Relaxed structures: Na2SnZrSe4

In Na2SnZrSe4, every Se atom was replaced by S or Te. Each began in the structure of Na2SnZrSe4, and the atoms and the lattice relaxed within its symmetry.

Na2SnZrSe4 (P2/m), relaxed in PBEsol (our DFT code):
{"group": "P2/m", "cell": {"a": 7.156, "b": 3.971, "c": 7.18, "beta": 107.97}, "sites": [["Na", "1a", 0, 0, 0], ["Na", "1f", 0, 0.5, 0.5], ["Se", "2m", 0.28, 0, 0.7744], ["Se", "2n", 0.2728, 0.5, 0.2339], ["Sn", "1g", 0.5, 0, 0.5], ["Zr", "1e", 0.5, 0.5, 0]]}

Na2SnZrSe4 (P2/m), relaxed in OFR2 (VASP):
{"group": "P2/m", "cell": {"a": 7.095, "b": 3.973, "c": 7.168, "beta": 108.11}, "sites": [["Na", "1a", 0, 0, 0], ["Na", "1f", 0, 0.5, 0.5], ["Se", "2m", 0.2766, 0, 0.7732], ["Se", "2n", 0.2698, 0.5, 0.2333], ["Sn", "1g", 0.5, 0, 0.5], ["Zr", "1e", 0.5, 0.5, 0]]}

Na2SnZrSe4 (P2/m), relaxed in HSE06 (VASP):
{"group": "P2/m", "cell": {"a": 7.218, "b": 4.023, "c": 7.239, "beta": 108.08}, "sites": [["Na", "1a", 0, 0, 0], ["Na", "1f", 0, 0.5, 0.5], ["Se", "2m", 0.2809, 0, 0.7775], ["Se", "2n", 0.2739, 0.5, 0.2311], ["Sn", "1g", 0.5, 0, 0.5], ["Zr", "1e", 0.5, 0.5, 0]]}

Na2SnZrSe4 (P2/m), relaxed in LDA (SIESTA):
{"group": "P2/m", "cell": {"a": 7.047, "b": 3.95, "c": 7.141, "beta": 108.09}, "sites": [["Na", "1a", 0, 0, 0], ["Na", "1f", 0, 0.5, 0.5], ["Se", "2m", 0.2756, 0, 0.7742], ["Se", "2n", 0.2673, 0.5, 0.2315], ["Sn", "1g", 0.5, 0, 0.5], ["Zr", "1e", 0.5, 0.5, 0]]}

Na2SnZrS4 (P2/m), relaxed in PBEsol (our DFT code):
{"group": "P2/m", "cell": {"a": 6.835, "b": 3.815, "c": 6.917, "beta": 108.22}, "sites": [["Na", "1a", 0, 0, 0], ["Na", "1f", 0, 0.5, 0.5], ["S", "2m", 0.2819, 0, 0.7759], ["S", "2n", 0.2752, 0.5, 0.2322], ["Sn", "1g", 0.5, 0, 0.5], ["Zr", "1e", 0.5, 0.5, 0]]}

Na2SnZrS4 (P2/m), relaxed in OFR2 (VASP):
{"group": "P2/m", "cell": {"a": 6.788, "b": 3.823, "c": 6.913, "beta": 108.55}, "sites": [["Na", "1a", 0, 0, 0], ["Na", "1f", 0, 0.5, 0.5], ["S", "2m", 0.2782, 0, 0.7746], ["S", "2n", 0.2723, 0.5, 0.2308], ["Sn", "1g", 0.5, 0, 0.5], ["Zr", "1e", 0.5, 0.5, 0]]}

Na2SnZrS4 (P2/m), relaxed in HSE06 (VASP):
{"group": "P2/m", "cell": {"a": 6.897, "b": 3.864, "c": 6.977, "beta": 108.39}, "sites": [["Na", "1a", 0, 0, 0], ["Na", "1f", 0, 0.5, 0.5], ["S", "2m", 0.2826, 0, 0.7792], ["S", "2n", 0.2761, 0.5, 0.2285], ["Sn", "1g", 0.5, 0, 0.5], ["Zr", "1e", 0.5, 0.5, 0]]}

Na2SnZrTe4 (P2/m), relaxed in PBEsol (our DFT code):
{"group": "P2/m", "cell": {"a": 7.62, "b": 4.237, "c": 7.718, "beta": 107.66}, "sites": [["Na", "1a", 0, 0, 0], ["Na", "1e", 0.5, 0.5, 0], ["Sn", "1g", 0.5, 0, 0.5], ["Te", "2m", 0.2289, 0, 0.7202], ["Te", "2n", 0.2386, 0.5, 0.2723], ["Zr", "1f", 0, 0.5, 0.5]]}

Na2SnZrTe4 (P2/m), relaxed in OFR2 (VASP):
{"group": "P2/m", "cell": {"a": 7.619, "b": 4.26, "c": 7.665, "beta": 108.15}, "sites": [["Na", "1a", 0, 0, 0], ["Na", "1e", 0.5, 0.5, 0], ["Sn", "1g", 0.5, 0, 0.5], ["Te", "2m", 0.2302, 0, 0.7231], ["Te", "2n", 0.2375, 0.5, 0.2701], ["Zr", "1f", 0, 0.5, 0.5]]}

Na2SnZrTe4 (P2/m), relaxed in HSE06 (VASP):
{"group": "P2/m", "cell": {"a": 7.691, "b": 4.298, "c": 7.792, "beta": 107.75}, "sites": [["Na", "1a", 0, 0, 0], ["Na", "1e", 0.5, 0.5, 0], ["Sn", "1g", 0.5, 0, 0.5], ["Te", "2m", 0.2258, 0, 0.719], ["Te", "2n", 0.2366, 0.5, 0.2736], ["Zr", "1f", 0, 0.5, 0.5]]}

Na2SnZrTe4 (P2/m), relaxed in LDA (SIESTA):
{"group": "P2/m", "cell": {"a": 7.571, "b": 4.208, "c": 7.585, "beta": 107.81}, "sites": [["Na", "1a", 0, 0, 0], ["Na", "1e", 0.5, 0.5, 0], ["Sn", "1g", 0.5, 0, 0.5], ["Te", "2m", 0.2299, 0, 0.7251], ["Te", "2n", 0.2368, 0.5, 0.2666], ["Zr", "1f", 0, 0.5, 0.5]]}

Na2SnZrS4 (P2/m), held on the lattice of Na2SnZrSe4, relaxed in r2SCAN (our DFT code):
{"group": "P2/m", "cell": {"a": 7.189, "b": 4.031, "c": 7.244, "beta": 108.25}, "sites": [["Na", "1a", 0, 0, 0], ["Na", "1f", 0, 0.5, 0.5], ["S", "2m", 0.2918, 0, 0.7872], ["S", "2n", 0.2864, 0.5, 0.228], ["Sn", "1g", 0.5, 0, 0.5], ["Zr", "1e", 0.5, 0.5, 0]]}

Na2SnZrS4 (P2/m), held on the lattice of Na2SnZrSe4, relaxed in PBEsol (our DFT code):
{"group": "P2/m", "cell": {"a": 7.156, "b": 3.971, "c": 7.18, "beta": 107.97}, "sites": [["Na", "1a", 0, 0, 0], ["Na", "1f", 0, 0.5, 0.5], ["S", "2m", 0.2941, 0, 0.787], ["S", "2n", 0.2873, 0.5, 0.2301], ["Sn", "1g", 0.5, 0, 0.5], ["Zr", "1e", 0.5, 0.5, 0]]}

Na2SnZrS4 (P2/m), held on the lattice of Na2SnZrSe4, relaxed in OFR2 (VASP):
{"group": "P2/m", "cell": {"a": 7.093, "b": 3.973, "c": 7.168, "beta": 108.1}, "sites": [["Na", "1a", 0, 0, 0], ["Na", "1f", 0, 0.5, 0.5], ["S", "2m", 0.2902, 0, 0.7859], ["S", "2n", 0.2835, 0.5, 0.2289], ["Sn", "1g", 0.5, 0, 0.5], ["Zr", "1e", 0.5, 0.5, 0]]}

Na2SnZrS4 (P2/m), held on the lattice of Na2SnZrSe4, relaxed in HSE06 (VASP):
{"group": "P2/m", "cell": {"a": 7.198, "b": 4.048, "c": 7.251, "beta": 108.0}, "sites": [["Na", "1a", 0, 0, 0], ["Na", "1f", 0, 0.5, 0.5], ["S", "2m", 0.2942, 0, 0.7902], ["S", "2n", 0.2888, 0.5, 0.2279], ["Sn", "1g", 0.5, 0, 0.5], ["Zr", "1e", 0.5, 0.5, 0]]}
